Relaxed structures: Cu3Si

Films of Cu3Si with (0001) faces were cut to different thicknesses. Each has the bulk's composition, and bare surfaces. The in-plane lattice was held at the bulk's, and all atoms relaxed.

Cu3Si (P63/mmc), relaxed in r2SCAN (our DFT code):
{"group": "P6_3/mmc", "cell": {"a": 5.139, "c": 4.077}, "sites": [["Cu", "6h", 0.168, 0.3359, 0.75], ["Si", "2c", "1/3", "2/3", 0.25]]}

Cu3Si (P63/mmc), relaxed in PBEsol (VASP):
{"group": "P6_3/mmc", "cell": {"a": 5.127, "c": 4.072}, "sites": [["Cu", "6h", 0.1677, 0.3354, 0.75], ["Si", "2c", "1/3", "2/3", 0.25]]}

Cu3Si (P63/mmc), relaxed in PBEsol+D3(BJ)-ATM (our DFT code):
{"group": "P6_3/mmc", "cell": {"a": 5.065, "c": 4.033}, "sites": [["Cu", "6h", 0.1676, 0.3353, 0.75], ["Si", "2c", "1/3", "2/3", 0.25]]}

Cu3Si (P63/mmc), relaxed in r2SCAN+D4 (our DFT code):
{"group": "P6_3/mmc", "cell": {"a": 5.112, "c": 4.06}, "sites": [["Cu", "6h", 0.1679, 0.3359, 0.75], ["Si", "2c", "1/3", "2/3", 0.25]]}

The (0001) surface of Cu3Si (P63/mmc), 4.1 Å film, relaxed in r2SCAN (our DFT code):
8
Lattice="5.1385 0 0 -2.5693 4.4501 0 0 0 15.0344" pbc="T T F"
Cu 0 1.478 6.471
Cu -1.289 3.711 6.471
Cu 1.289 3.711 6.471
Si 2.569 1.483 6.564
Si 0 2.967 8.47
Cu 1.28 0.739 8.564
Cu 3.858 0.739 8.564
Cu 2.569 2.972 8.564

The (0001) surface of Cu3Si (P63/mmc), 4.1 Å film, relaxed in PBEsol (VASP):
8
Lattice="5.1271 0 0 -2.5636 4.4402 0 0 0 15.0344" pbc="T T F"
Cu 0 1.474 6.466
Cu -1.287 3.703 6.466
Cu 1.287 3.703 6.466
Si 2.564 1.48 6.572
Si 0 2.96 8.462
Cu 1.277 0.737 8.568
Cu 3.85 0.737 8.568
Cu 2.564 2.966 8.568

The (0001) surface of Cu3Si (P63/mmc), 4.1 Å film, relaxed in PBEsol+D3(BJ)-ATM (our DFT code):
8
Lattice="5.0658 0 0 -2.5329 4.3871 0 0 0 15.0344" pbc="T T F"
Cu 0 1.459 6.462
Cu -1.27 3.658 6.462
Cu 1.27 3.658 6.462
Si 2.533 1.462 6.557
Si 0 2.925 8.477
Cu 1.263 0.729 8.572
Cu 3.802 0.729 8.572
Cu 2.533 2.928 8.572

The (0001) surface of Cu3Si (P63/mmc), 4.1 Å film, relaxed in r2SCAN+D4 (our DFT code):
8
Lattice="5.1119 0 0 -2.556 4.427 0 0 0 15.0344" pbc="T T F"
Cu 0 1.472 6.468
Cu -1.281 3.691 6.468
Cu 1.281 3.691 6.468
Si 2.556 1.476 6.555
Si 0 2.951 8.479
Cu 1.275 0.736 8.567
Cu 3.837 0.736 8.567
Cu 2.556 2.955 8.567

The (0001) surface of Cu3Si (P63/mmc), 6.1 Å film, relaxed in r2SCAN (our DFT code):
12
Lattice="5.1385 0 0 -2.5693 4.4501 0 0 0 17.0687" pbc="T T F"
Si 2.569 1.483 6.429
Cu 0 1.493 6.477
Cu -1.276 3.704 6.477
Cu 1.276 3.704 6.477
Cu 1.304 0.753 8.534
Cu 3.835 0.753 8.534
Cu 2.569 2.945 8.534
Si 0 2.967 8.534
Cu 0 1.493 10.592
Si 2.569 1.483 10.64
Cu -1.276 3.704 10.592
Cu 1.276 3.704 10.592

The (0001) surface of Cu3Si (P63/mmc), 6.1 Å film, relaxed in PBEsol (VASP):
12
Lattice="5.1271 0 0 -2.5636 4.4402 0 0 0 17.0687" pbc="T T F"
Si 2.564 1.48 6.439
Cu 0 1.489 6.473
Cu -1.274 3.696 6.473
Cu 1.274 3.696 6.473
Cu 1.298 0.749 8.534
Cu 3.83 0.749 8.534
Cu 2.564 2.942 8.534
Si 0 2.96 8.534
Cu 0 1.489 10.596
Si 2.564 1.48 10.63
Cu -1.274 3.696 10.596
Cu 1.274 3.696 10.596

The (0001) surface of Cu3Si (P63/mmc), 6.1 Å film, relaxed in PBEsol+D3(BJ)-ATM (our DFT code):
12
Lattice="5.0658 0 0 -2.5329 4.3871 0 0 0 17.0687" pbc="T T F"
Si 2.533 1.462 6.445
Cu 0 1.471 6.476
Cu -1.259 3.652 6.476
Cu 1.259 3.652 6.476
Cu 1.28 0.739 8.534
Cu 3.786 0.739 8.534
Si 0 2.925 8.534
Cu 2.533 2.91 8.534
Cu 0 1.471 10.593
Si 2.533 1.462 10.623
Cu -1.259 3.652 10.593
Cu 1.259 3.652 10.593

The (0001) surface of Cu3Si (P63/mmc), 6.1 Å film, relaxed in r2SCAN+D4 (our DFT code):
12
Lattice="5.1119 0 0 -2.556 4.427 0 0 0 17.0687" pbc="T T F"
Si 2.556 1.476 6.43
Cu 0 1.485 6.475
Cu -1.27 3.685 6.475
Cu 1.27 3.685 6.475
Cu 1.296 0.748 8.534
Cu 3.816 0.748 8.534
Cu 2.556 2.931 8.534
Si 0 2.951 8.534
Cu 0 1.485 10.593
Si 2.556 1.476 10.638
Cu -1.27 3.685 10.593
Cu 1.27 3.685 10.593

The (0001) surface of Cu3Si (P63/mmc), 8.1 Å film, relaxed in r2SCAN (our DFT code):
16
Lattice="5.1385 0 0 -2.5693 4.4501 0 0 0 19.1031" pbc="T T F"
Cu 0 1.482 6.474
Si 2.569 1.483 6.455
Cu -1.286 3.709 6.474
Cu 1.286 3.709 6.474
Cu 1.303 0.752 8.546
Cu 3.835 0.752 8.546
Cu 2.569 2.945 8.546
Si 0 2.967 8.453
Cu 0 1.505 10.557
Si 2.569 1.483 10.65
Cu -1.266 3.698 10.557
Cu 1.266 3.698 10.557
Cu 1.283 0.741 12.629
Cu 3.855 0.741 12.629
Si 0 2.967 12.648
Cu 2.569 2.968 12.629

The (0001) surface of Cu3Si (P63/mmc), 8.1 Å film, relaxed in PBEsol (VASP):
16
Lattice="5.1271 0 0 -2.5636 4.4402 0 0 0 19.1031" pbc="T T F"
Cu 0 1.478 6.467
Si 2.564 1.48 6.463
Cu -1.283 3.701 6.467
Cu 1.283 3.701 6.467
Cu 1.297 0.749 8.544
Cu 3.83 0.749 8.544
Cu 2.564 2.942 8.544
Si 0 2.96 8.452
Cu 0 1.498 10.559
Cu -1.266 3.691 10.559
Cu 1.266 3.691 10.559
Si 2.564 1.48 10.651
Cu 1.28 0.739 12.637
Cu 3.847 0.739 12.637
Si 0 2.96 12.64
Cu 2.564 2.962 12.637

The (0001) surface of Cu3Si (P63/mmc), 8.1 Å film, relaxed in PBEsol+D3(BJ)-ATM (our DFT code):
16
Lattice="5.0658 0 0 -2.5329 4.3871 0 0 0 19.1031" pbc="T T F"
Cu 0 1.462 6.478
Si 2.533 1.462 6.47
Cu -1.267 3.656 6.478
Cu 1.267 3.656 6.478
Cu 1.28 0.739 8.55
Cu 3.786 0.739 8.55
Si 0 2.925 8.465
Cu 2.533 2.909 8.55
Cu 0 1.478 10.553
Si 2.533 1.462 10.638
Cu -1.253 3.648 10.553
Cu 1.253 3.648 10.553
Cu 1.266 0.731 12.625
Cu 3.8 0.731 12.625
Si 0 2.925 12.633
Cu 2.533 2.925 12.625

The (0001) surface of Cu3Si (P63/mmc), 8.1 Å film, relaxed in r2SCAN+D4 (our DFT code):
16
Lattice="5.1119 0 0 -2.556 4.427 0 0 0 19.1031" pbc="T T F"
Cu 0 1.475 6.476
Si 2.556 1.476 6.459
Cu -1.279 3.69 6.476
Cu 1.279 3.69 6.476
Cu 1.296 0.748 8.548
Cu 3.816 0.748 8.548
Cu 2.556 2.931 8.548
Si 0 2.951 8.457
Cu 0 1.496 10.555
Si 2.556 1.476 10.646
Cu -1.26 3.679 10.555
Cu 1.26 3.679 10.555
Cu 1.277 0.737 12.627
Cu 3.835 0.737 12.627
Si 0 2.951 12.644
Cu 2.556 2.952 12.627

The (0001) surface of Cu3Si (P63/mmc), 10.2 Å film, relaxed in r2SCAN (our DFT code):
20
Lattice="5.1385 0 0 -2.5693 4.4501 0 0 0 21.1375" pbc="T T F"
Si 2.569 1.483 6.397
Cu 0 1.49 6.456
Cu -1.279 3.705 6.456
Cu 1.279 3.705 6.456
Cu 1.3 0.751 8.517
Cu 3.838 0.751 8.517
Cu 2.569 2.949 8.517
Si 0 2.967 8.483
Cu 0 1.494 10.569
Si 2.569 1.483 10.569
Cu -1.275 3.703 10.569
Cu 1.275 3.703 10.569
Cu 1.3 0.751 12.621
Cu 3.838 0.751 12.621
Cu 2.569 2.949 12.621
Si 0 2.967 12.654
Cu 0 1.49 14.682
Si 2.569 1.483 14.741
Cu -1.279 3.705 14.682
Cu 1.279 3.705 14.682

The (0001) surface of Cu3Si (P63/mmc), 10.2 Å film, relaxed in PBEsol (VASP):
20
Lattice="5.1271 0 0 -2.5636 4.4402 0 0 0 21.1375" pbc="T T F"
Cu 0 1.486 6.448
Si 2.564 1.48 6.41
Cu -1.277 3.697 6.448
Cu 1.277 3.697 6.448
Cu 1.294 0.747 8.515
Cu 3.833 0.747 8.515
Cu 2.564 2.946 8.515
Si 0 2.96 8.479
Cu 0 1.488 10.569
Si 2.564 1.48 10.569
Cu -1.275 3.696 10.569
Cu 1.275 3.696 10.569
Cu 1.294 0.747 12.622
Cu 3.833 0.747 12.622
Cu 2.564 2.946 12.622
Si 0 2.96 12.659
Cu 0 1.486 14.689
Si 2.564 1.48 14.727
Cu -1.277 3.697 14.689
Cu 1.277 3.697 14.689

The (0001) surface of Cu3Si (P63/mmc), 10.2 Å film, relaxed in PBEsol+D3(BJ)-ATM (our DFT code):
20
Lattice="5.0658 0 0 -2.5329 4.3871 0 0 0 21.1375" pbc="T T F"
Si 2.533 1.462 6.435
Cu 0 1.468 6.474
Cu -1.262 3.653 6.474
Cu 1.262 3.653 6.474
Cu 1.277 0.737 8.536
Cu 3.789 0.737 8.536
Si 0 2.925 8.497
Cu 2.533 2.912 8.536
Cu 0 1.471 10.569
Si 2.533 1.462 10.569
Cu -1.259 3.652 10.569
Cu 1.259 3.652 10.569
Cu 1.277 0.737 12.601
Cu 3.789 0.737 12.601
Si 0 2.925 12.641
Cu 2.533 2.912 12.601
Cu 0 1.468 14.664
Si 2.533 1.462 14.702
Cu -1.262 3.653 14.664
Cu 1.262 3.653 14.664

The (0001) surface of Cu3Si (P63/mmc), 10.2 Å film, relaxed in r2SCAN+D4 (our DFT code):
20
Lattice="5.1119 0 0 -2.556 4.427 0 0 0 21.1375" pbc="T T F"
Si 2.556 1.476 6.408
Cu 0 1.482 6.465
Cu -1.272 3.686 6.465
Cu 1.272 3.686 6.465
Cu 1.293 0.746 8.526
Cu 3.819 0.746 8.526
Cu 2.556 2.934 8.526
Si 0 2.951 8.491
Cu 0 1.487 10.569
Si 2.556 1.476 10.569
Cu -1.268 3.684 10.569
Cu 1.268 3.684 10.569
Cu 1.293 0.746 12.612
Cu 3.819 0.746 12.612
Cu 2.556 2.934 12.612
Si 0 2.951 12.646
Cu 0 1.482 14.672
Si 2.556 1.476 14.729
Cu -1.272 3.686 14.672
Cu 1.272 3.686 14.672
